Relaxed structures: Zn2SiO4

One point defect at a time was put into Zn2SiO4: Zn vacancy; H interstitial; Li interstitial. The perfect cell has 28 atoms. Its lattice was held, and the atoms relaxed.

Zn2SiO4 (I-42d), relaxed in WC (SIESTA):
{"group": "I-42d", "cell": {"a": 6.982, "c": 6.451}, "sites": [["O", "16e", 0.0024, 0.7004, 0.8871], ["Si", "4b", 0, 0, 0.5], ["Zn", "8d", 0.167, 0.25, 0.125]]}

A neutral Zn vacancy in Zn2SiO4 (I-42d), 28-atom cell, spin-polarized, relaxed in PBEsol (Quantum ESPRESSO):
27
Lattice="0 0 -6.428 0 7.0244 0 7.0244 0 0" pbc="T T T"
O 2.175 0.114 -5.791
O 4.893 6.903 -5.739
Zn 1.078 1.766 -5.589
O 4.88 3.67 -5.608
Zn 5.933 5.226 -5.568
O 2.156 3.41 -5.519
Si 3.522 0.026 -4.838
O 0.001 1.367 -4.097
O 0.118 5.671 -4.109
Zn 1.756 4.598 -4.018
O 3.511 1.367 -3.938
O 3.394 5.671 -3.926
Si 7.015 0.026 -3.197
O 1.357 3.41 -2.517
Zn 4.603 5.226 -2.467
Zn 2.434 1.766 -2.446
O 5.657 3.67 -2.427
O 5.643 6.903 -2.296
O 1.337 0.114 -2.244
Si 7.021 3.509 -1.58
O 3.346 4.843 -0.996
O 3.59 2.123 -0.914
Zn 5.268 1.124 -0.804
Zn 1.756 5.928 -0.804
O 6.947 2.123 -0.693
O 0.167 4.843 -0.611
Si 3.515 3.509 -0.027

A neutral Zn vacancy in Zn2SiO4 (I-42d), 28-atom cell, spin-polarized, relaxed in WC (SIESTA):
27
Lattice="0 0 -6.4508 0 6.9819 0 6.9819 0 0" pbc="T T T"
O 2.1 0.011 -5.761
O 4.891 6.924 -5.762
Zn 1.133 1.752 -5.585
O 2.073 3.501 -5.577
O 4.883 3.499 -5.635
Zn 5.803 5.175 -5.593
Si 3.506 0.042 -4.863
O 0.02 5.623 -4.106
O 0.083 1.452 -4.015
O 3.408 1.452 -4.048
Zn 1.745 4.682 -4.032
O 3.471 5.623 -3.957
Si 6.967 0.042 -3.201
Zn 2.358 1.752 -2.479
O 1.418 3.501 -2.487
Zn 4.67 5.175 -2.471
O 5.59 3.499 -2.429
O 1.39 0.011 -2.302
O 5.582 6.924 -2.301
Si 0.014 3.467 -1.596
O 3.434 4.843 -0.958
O 3.458 2.05 -0.879
Zn 5.236 1.204 -0.806
Zn 1.745 5.809 -0.806
O 0.033 2.05 -0.734
O 0.057 4.843 -0.655
Si 3.477 3.467 -0.016

A neutral H interstitial in Zn2SiO4 (I-42d), 28-atom cell, spin-polarized, relaxed in PBEsol (Quantum ESPRESSO):
29
Lattice="0 0 -6.428 0 7.0244 0 7.0244 0 0" pbc="T T T"
Si 3.476 3.471 -6.408
H 5.723 2.979 -6.079
O 2.13 0.094 -5.678
O 4.859 6.928 -5.66
Zn 1.095 1.733 -5.549
O 4.961 3.496 -5.514
Zn 5.953 5.349 -5.538
O 2.185 3.365 -5.425
Si 3.483 6.994 -4.762
O 6.925 1.339 -4.056
O 0.131 5.624 -4.046
Zn 1.756 4.555 -3.922
O 3.41 5.6 -3.892
O 3.57 1.328 -3.839
Zn 5.235 2.281 -3.785
Si 0.009 6.994 -3.152
O 5.65 3.633 -2.476
O 1.345 3.37 -2.392
Zn 4.57 5.255 -2.365
Zn 2.379 1.717 -2.347
O 5.633 6.896 -2.295
O 1.325 0.1 -2.185
Si 6.992 3.56 -1.542
O 3.626 2.13 -0.89
Zn 5.213 0.984 -0.803
O 3.429 4.871 -0.813
Zn 1.758 5.904 -0.723
O 0.069 4.917 -0.631
O 6.718 2.304 -0.457

A neutral H interstitial in Zn2SiO4 (I-42d), 28-atom cell, spin-polarized, relaxed in WC (SIESTA):
29
Lattice="0 0 -6.4508 0 6.9819 0 6.9819 0 0" pbc="T T T"
Si 3.476 3.459 -6.427
H 5.739 2.921 -6.092
O 2.082 0.003 -5.694
O 4.895 0.025 -5.601
Zn 1.167 1.716 -5.596
O 2.117 3.439 -5.508
O 4.951 3.419 -5.508
Zn 5.826 5.302 -5.539
Si 3.453 6.957 -4.781
O 0.025 1.388 -4.033
O 0.061 5.544 -4.034
O 3.431 1.381 -3.902
Zn 1.751 4.566 -3.932
O 3.465 5.527 -3.945
Zn 5.205 2.156 -3.819
Si 0.027 6.953 -3.177
O 5.576 3.52 -2.486
Zn 4.614 5.223 -2.388
O 5.535 6.968 -2.401
Zn 2.304 1.705 -2.342
O 1.39 3.443 -2.326
O 1.346 0.02 -2.193
Si 6.926 3.547 -1.552
O 3.55 2.083 -0.862
Zn 5.18 0.983 -0.812
O 3.532 4.902 -0.767
O 6.918 4.952 -0.686
Zn 1.741 5.755 -0.725
O 6.7 2.284 -0.442

A neutral Li interstitial in Zn2SiO4 (I-42d), 28-atom cell, spin-polarized, relaxed in PBEsol (Quantum ESPRESSO):
29
Lattice="0 0 -6.428 0 7.0244 0 7.0244 0 0" pbc="T T T"
Si 3.503 3.531 -6.371
O 2.122 0.007 -5.74
O 4.884 0.031 -5.74
Zn 1.188 1.707 -5.697
Zn 5.818 5.355 -5.697
O 2.112 3.476 -5.469
O 4.894 3.587 -5.469
Si 3.503 0.019 -4.853
O 6.931 1.428 -4.164
O 0.075 5.634 -4.164
Li 7.015 3.531 -4.129
Zn 5.083 2.256 -3.966
Zn 1.922 4.806 -3.966
O 3.424 1.376 -3.934
O 3.582 5.687 -3.934
Si 7.015 0.019 -3.277
O 1.303 3.471 -2.601
O 5.703 3.591 -2.601
O 1.361 0.067 -2.367
Zn 2.326 1.779 -2.355
Zn 4.68 5.283 -2.355
O 5.644 6.995 -2.367
Si 7.015 3.531 -1.586
Zn 5.253 1.172 -0.858
O 3.554 2.173 -0.88
O 3.452 4.89 -0.88
Zn 1.752 5.891 -0.858
O 6.955 2.157 -0.707
O 0.05 4.906 -0.707

A neutral Li interstitial in Zn2SiO4 (I-42d), 28-atom cell, spin-polarized, relaxed in WC (SIESTA):
29
Lattice="0 0 -6.4508 0 6.9819 0 6.9819 0 0" pbc="T T T"
Si 3.482 3.51 -6.363
O 4.897 0.131 -5.722
Zn 1.269 1.693 -5.72
Zn 5.695 5.327 -5.72
O 2.067 6.889 -5.722
O 2.053 3.548 -5.498
O 4.91 3.472 -5.498
Si 3.482 0.019 -4.877
O 6.971 1.451 -4.163
Li 6.973 3.51 -4.2
O 6.974 5.568 -4.163
O 3.301 1.409 -4
Zn 5.055 2.141 -3.951
Zn 1.908 4.878 -3.951
O 3.662 5.611 -4
Si 6.973 0.019 -3.297
O 1.33 3.522 -2.587
O 5.633 3.498 -2.587
O 5.562 0.072 -2.42
Zn 2.248 1.763 -2.366
Zn 4.715 5.257 -2.366
O 1.401 6.948 -2.42
Si 6.973 3.51 -1.592
Zn 5.22 1.243 -0.854
Zn 1.744 5.777 -0.854
O 3.435 2.118 -0.828
O 3.529 4.902 -0.828
O 0.021 2.102 -0.744
O 6.943 4.918 -0.744
